Relaxed structures: TaV5C4

The outermost plane of V on both faces of a (100) film of TaV5C4 was replaced by Nb or W. The film has 20 atoms in its cell. They relaxed, at the in-plane lattice that an earlier step gave it.

A (100) film of TaV5C4, about 12 Å thick (on the ordered crystal's own axes), relaxed in PBEsol:
20
Lattice="2.9435 0 0 0 5.8877 0 0 0 23.4126" pbc="T T F"
C 1.472 1.7 6.389
V 0 3.058 6.645
V 0 0.356 6.701
C 0 3.312 8.58
C 0 0.184 8.693
Ta 1.472 1.742 8.66
V 1.472 4.689 8.733
V 0 3.171 10.668
V 0 0.383 10.751
C 1.472 1.769 10.785
C 0 3.442 12.628
V 1.472 2.041 12.744
V 1.472 4.828 12.662
V 0 0.522 14.68
C 1.472 5.027 14.719
C 1.472 1.9 14.832
Ta 0 3.469 14.752
V 1.472 4.856 16.712
V 1.472 2.154 16.767
C 0 3.511 17.024

A (100) film of TaV5C4, about 12 Å thick (on the ordered crystal's own axes), with Nb for the outermost V, relaxed in PBEsol:
20
Lattice="2.9435 0 0 0 5.8877 0 0 0 23.6356" pbc="T T F"
C 1.472 1.745 6.425
Nb 0 3.255 6.629
Nb 0 0.246 6.664
C 0 3.324 8.722
C 0 0.202 8.806
Ta 1.472 1.759 8.766
V 1.472 4.707 8.89
V 0 3.171 10.791
V 0 0.384 10.863
C 1.472 1.773 10.884
V 1.472 2.04 12.844
C 0 3.439 12.752
V 1.472 4.827 12.772
V 0 0.504 14.746
C 1.472 5.009 14.829
C 1.472 1.887 14.914
Ta 0 3.453 14.87
Nb 1.472 1.957 17.007
Nb 1.472 4.966 16.972
C 0 3.466 17.21

A (100) film of TaV5C4, about 12 Å thick (on the ordered crystal's own axes), with W for the outermost V, relaxed in PBEsol:
20
Lattice="2.9435 0 0 0 5.8877 0 0 0 23.6356" pbc="T T F"
C 1.472 1.75 6.419
W 0 3.265 6.722
W 0 0.248 6.754
C 0 3.324 8.73
C 0 0.202 8.797
Ta 1.472 1.762 8.752
V 1.472 4.708 8.803
V 0 0.382 10.823
V 0 3.167 10.784
C 1.472 1.77 10.876
C 0 3.442 12.759
V 1.472 4.829 12.813
V 1.472 2.044 12.851
V 0 0.503 14.833
C 1.472 5.009 14.839
C 1.472 1.887 14.906
Ta 0 3.449 14.883
W 1.472 1.946 16.914
W 1.472 4.963 16.882
C 0 3.461 17.217
